Relaxed structures: TiB2

Superlattices of TiB2 and ZrB2 were built with (0001) interfaces. Each has n planes of Ti and then n of Zr, and n was varied. Each stands free: its atoms and lattice relaxed, so the two kinds of layer share one in-plane lattice. The two pure crystals are given unstrained, in the same structure.

TiB2 (P6/mmm), relaxed in N12 (VASP):
{"group": "P6/mmm", "cell": {"a": 3.014, "c": 3.179}, "sites": [["B", "2d", "1/3", "2/3", 0.5], ["Ti", "1a", 0, 0, 0]]}

TiB2 (P6/mmm), relaxed in HISS (our DFT code):
{"group": "P6/mmm", "cell": {"a": 3.001, "c": 3.188}, "sites": [["B", "2d", "1/3", "2/3", 0.5], ["Ti", "1a", 0, 0, 0]]}

ZrTiB4 (P6/mmm), 1 + 1 superlattice, relaxed in r2SCAN (our DFT code):
{"group": "P6/mmm", "cell": {"a": 3.096, "c": 6.79}, "sites": [["B", "4h", "1/3", "2/3", 0.2665], ["Ti", "1b", 0, 0, 0.5], ["Zr", "1a", 0, 0, 0]]}

ZrTiB4 (P6/mmm), 1 + 1 superlattice, relaxed in PBEsol (our DFT code):
{"group": "P6/mmm", "cell": {"a": 3.086, "c": 6.706}, "sites": [["B", "4h", "1/3", "2/3", 0.2663], ["Ti", "1b", 0, 0, 0.5], ["Zr", "1a", 0, 0, 0]]}

ZrTiB4 (P6/mmm), 1 + 1 superlattice, relaxed in WC (GPAW):
{"group": "P6/mmm", "cell": {"a": 3.086, "c": 6.72}, "sites": [["B", "4h", "1/3", "2/3", 0.2657], ["Ti", "1b", 0, 0, 0.5], ["Zr", "1a", 0, 0, 0]]}

ZrTiB4 (P6/mmm), 1 + 1 superlattice, relaxed in N12 (VASP):
{"group": "P6/mmm", "cell": {"a": 3.09, "c": 6.677}, "sites": [["B", "4h", "1/3", "2/3", 0.2659], ["Ti", "1b", 0, 0, 0.5], ["Zr", "1a", 0, 0, 0]]}

ZrTiB4 (P6/mmm), 1 + 1 superlattice, relaxed in r2SCAN+SOC (our DFT code):
{"group": "P6/mmm", "cell": {"a": 3.095, "c": 6.79}, "sites": [["B", "4h", "1/3", "2/3", 0.2665], ["Ti", "1b", 0, 0, 0.5], ["Zr", "1a", 0, 0, 0]]}

ZrTiB4 (P6/mmm), 1 + 1 superlattice, relaxed in HSE06 (our DFT code):
{"group": "P6/mmm", "cell": {"a": 3.086, "c": 6.74}, "sites": [["B", "4h", "1/3", "2/3", 0.2664], ["Ti", "1b", 0, 0, 0.5], ["Zr", "1a", 0, 0, 0]]}

ZrTiB4 (P6/mmm), 1 + 1 superlattice, relaxed in HISS (our DFT code):
{"group": "P6/mmm", "cell": {"a": 3.076, "c": 6.72}, "sites": [["B", "4h", "1/3", "2/3", 0.2668], ["Ti", "1b", 0, 0, 0.5], ["Zr", "1a", 0, 0, 0]]}

ZrTiB4 (P6/mmm), 1 + 1 superlattice, relaxed in LDA (CP2K):
{"group": "P6/mmm", "cell": {"a": 3.061, "c": 6.658}, "sites": [["B", "4h", "1/3", "2/3", 0.2668], ["Ti", "1b", 0, 0, 0.5], ["Zr", "1a", 0, 0, 0]]}

ZrTiB4 (P6/mmm), 2 + 2 superlattice, relaxed in r2SCAN (our DFT code):
{"group": "P6/mmm", "cell": {"a": 3.096, "c": 13.578}, "sites": [["B", "2c", "1/3", "2/3", 0], ["B", "2d", "1/3", "2/3", 0.5], ["B", "4h", "1/3", "2/3", 0.2658], ["Ti", "2e", 0, 0, 0.3825], ["Zr", "2e", 0, 0, 0.1325]]}

ZrTiB4 (P6/mmm), 2 + 2 superlattice, relaxed in PBEsol (our DFT code):
{"group": "P6/mmm", "cell": {"a": 3.086, "c": 13.412}, "sites": [["B", "2c", "1/3", "2/3", 0], ["B", "2d", "1/3", "2/3", 0.5], ["B", "4h", "1/3", "2/3", 0.2657], ["Ti", "2e", 0, 0, 0.3824], ["Zr", "2e", 0, 0, 0.1324]]}

ZrTiB4 (P6/mmm), 2 + 2 superlattice, relaxed in WC (GPAW):
{"group": "P6/mmm", "cell": {"a": 3.086, "c": 13.438}, "sites": [["B", "2c", "1/3", "2/3", 0], ["B", "2d", "1/3", "2/3", 0.5], ["B", "4h", "1/3", "2/3", 0.2652], ["Ti", "2e", 0, 0, 0.3822], ["Zr", "2e", 0, 0, 0.1322]]}

ZrTiB4 (P6/mmm), 2 + 2 superlattice, relaxed in N12 (VASP):
{"group": "P6/mmm", "cell": {"a": 3.09, "c": 13.354}, "sites": [["B", "2c", "1/3", "2/3", 0], ["B", "2d", "1/3", "2/3", 0.5], ["B", "4h", "1/3", "2/3", 0.2652], ["Ti", "2e", 0, 0, 0.3821], ["Zr", "2e", 0, 0, 0.1321]]}

ZrTiB4 (P6/mmm), 2 + 2 superlattice, relaxed in HSE06 (our DFT code):
{"group": "P6/mmm", "cell": {"a": 3.086, "c": 13.489}, "sites": [["B", "2c", "1/3", "2/3", 0], ["B", "2d", "1/3", "2/3", 0.5], ["B", "4h", "1/3", "2/3", 0.2657], ["Ti", "2e", 0, 0, 0.3824], ["Zr", "2e", 0, 0, 0.1324]]}

ZrTiB4 (P6/mmm), 2 + 2 superlattice, relaxed in HISS (our DFT code):
{"group": "P6/mmm", "cell": {"a": 3.076, "c": 13.449}, "sites": [["B", "2c", "1/3", "2/3", 0], ["B", "2d", "1/3", "2/3", 0.5], ["B", "4h", "1/3", "2/3", 0.266], ["Ti", "2e", 0, 0, 0.3826], ["Zr", "2e", 0, 0, 0.1326]]}

ZrB2 (P6/mmm), relaxed in N12 (VASP):
{"group": "P6/mmm", "cell": {"a": 3.163, "c": 3.488}, "sites": [["B", "2d", "1/3", "2/3", 0.5], ["Zr", "1a", 0, 0, 0]]}
